Monoclinic Au2PdIn3Sn6 from first principles

This crystal was built from Au2CuIn3Sn6 (Cm; itself made from AuSn by substitution) by replacing Cu by Pd.

Method
The geometry is from PBEsol (420 eV cutoff) under symmetry constraints. Values from the machine-learned potential MACE-MPA-0 follow a separate relaxation.

Computing times, on virtual CPUs of a shared Intel Xeon (Granite Rapids) server
Method | k-points | One run
PBEsol | 7×6×7 | 4.8 min on 4 CPUs
r2SCAN | 7×6×7 | 3.4 min on 2 CPUs
MACE-MPA-0 | n/a | under 1 s on 1 CPU
One run is the wall time to compute the 12-atom cell from scratch, at fixed geometry with those k-points, plus any analysis of its bands, orbitals and charges, which differs between methods.

A machine-learned potential finds that this structure, once disturbed, distorts and gains at least 10 meV per atom. The density of states is a broadened average over interpolated bands, and can be 20% or more from the value at the Fermi level itself. The k-mesh alone can make changes of about 3% in the density of states, so its trend here is hardly resolved.

Structure
{"space_group": "Cm (No. 8)", "abc_angstrom": [23.66, 4.346, 5.805], "angles": [90, 90.44, 90], "sites": [["Pd", "2a", 0.3327, 0, 0.0018], ["In", "2a", 0.9922, 0, 0.5009], ["In", "2a", 0.6647, 0, 0.4878], ["In", "2a", 0.6771, 0, 0.9835], ["Sn", "2a", 0.4353, 0, 0.7993], ["Sn", "2a", 0.8807, 0, 0.221], ["Sn", "2a", 0.7916, 0, 0.7548], ["Sn", "2a", 0.2378, 0, 0.2567], ["Sn", "2a", 0.1008, 0, 0.7891], ["Sn", "2a", 0.5542, 0, 0.1948], ["Au", "2a", 0.9924, 0, 0.0081], ["Au", "2a", 0.3406, 0, 0.5022]]}

Properties
Property | Method and value
Formation energy (eV/atom) | PBEsol gives −0.117, MACE-MPA-0 gives −0.097
Volume per atom (Å³) | PBEsol gives 24.87, MACE-MPA-0 gives 26.42
Bulk modulus (GPa) | MACE-MPA-0 gives 46
Density of states within 0.4 eV of E_F (states/eV per atom) | PBEsol gives 0.43

It has no band gap in PBEsol.

Stability
At 0 K, MACE-MPA-0 finds a vibration that is very soft or unstable.